Relaxed structures: ZnO

A uniaxial stress strained ZnO along [111]. Positive strain is tensile. The atoms and the rest of the lattice relaxed, so that the only stress is the imposed one.

ZnO (Fm-3m), relaxed in HSE06 (our DFT code):
{"group": "Fm-3m", "cell": {"a": 4.274}, "sites": [["O", "4b", 0, 0, 0.5], ["Zn", "4a", 0, 0, 0]]}

ZnO (Fm-3m), -0.5% uniaxial strain along [111], relaxed in HSE06 (our DFT code):
{"group": "R-3m", "cell": {"a": 3.027, "c": 7.367}, "sites": [["O", "3b", 0, 0, 0.5], ["Zn", "3a", 0, 0, 0]]}

ZnO (Fm-3m), -0.5% uniaxial strain along [111], relaxed in PBEsol (our DFT code):
{"group": "R-3m", "cell": {"a": 3.02, "c": 7.35}, "sites": [["O", "3b", 0, 0, 0.5], ["Zn", "3a", 0, 0, 0]]}

ZnO (Fm-3m), -0.5% uniaxial strain along [111], relaxed in PBEsol+D3(BJ) (GPAW):
{"group": "R-3m", "cell": {"a": 3.001, "c": 7.302}, "sites": [["O", "3b", 0, 0, 0.5], ["Zn", "3a", 0, 0, 0]]}

ZnO (Fm-3m), -1% uniaxial strain along [111], relaxed in HSE06 (our DFT code):
{"group": "R-3m", "cell": {"a": 3.031, "c": 7.33}, "sites": [["O", "3b", 0, 0, 0.5], ["Zn", "3a", 0, 0, 0]]}

ZnO (Fm-3m), -1% uniaxial strain along [111], relaxed in PBEsol (our DFT code):
{"group": "R-3m", "cell": {"a": 3.025, "c": 7.313}, "sites": [["O", "3b", 0, 0, 0.5], ["Zn", "3a", 0, 0, 0]]}

ZnO (Fm-3m), -1% uniaxial strain along [111], relaxed in PBEsol+D3(BJ) (GPAW):
{"group": "R-3m", "cell": {"a": 3.005, "c": 7.265}, "sites": [["O", "3b", 0, 0, 0.5], ["Zn", "3a", 0, 0, 0]]}

ZnO (Fm-3m), -1.5% uniaxial strain along [111], relaxed in HSE06 (our DFT code):
{"group": "R-3m", "cell": {"a": 3.035, "c": 7.292}, "sites": [["O", "3b", 0, 0, 0.5], ["Zn", "3a", 0, 0, 0]]}

ZnO (Fm-3m), -1.5% uniaxial strain along [111], relaxed in PBEsol (our DFT code):
{"group": "R-3m", "cell": {"a": 3.03, "c": 7.276}, "sites": [["O", "3b", 0, 0, 0.5], ["Zn", "3a", 0, 0, 0]]}

ZnO (Fm-3m), -1.5% uniaxial strain along [111], relaxed in PBEsol+D3(BJ) (GPAW):
{"group": "R-3m", "cell": {"a": 3.01, "c": 7.228}, "sites": [["O", "3b", 0, 0, 0.5], ["Zn", "3a", 0, 0, 0]]}

ZnO (Fm-3m), -1.5% uniaxial strain along [111], other dimensions held, relaxed in HSE06 (our DFT code):
{"group": "R-3m", "cell": {"a": 3.022, "c": 7.292}, "sites": [["O", "3b", 0, 0, 0.5], ["Zn", "3a", 0, 0, 0]]}

ZnO (Fm-3m), -1.5% uniaxial strain along [111], other dimensions held, relaxed in PBEsol (our DFT code):
{"group": "R-3m", "cell": {"a": 3.016, "c": 7.276}, "sites": [["O", "3b", 0, 0, 0.5], ["Zn", "3a", 0, 0, 0]]}

ZnO (Fm-3m), -1.5% uniaxial strain along [111], other dimensions held, relaxed in PBEsol+D3(BJ) (GPAW):
{"group": "R-3m", "cell": {"a": 2.996, "c": 7.228}, "sites": [["O", "3b", 0, 0, 0.5], ["Zn", "3a", 0, 0, 0]]}
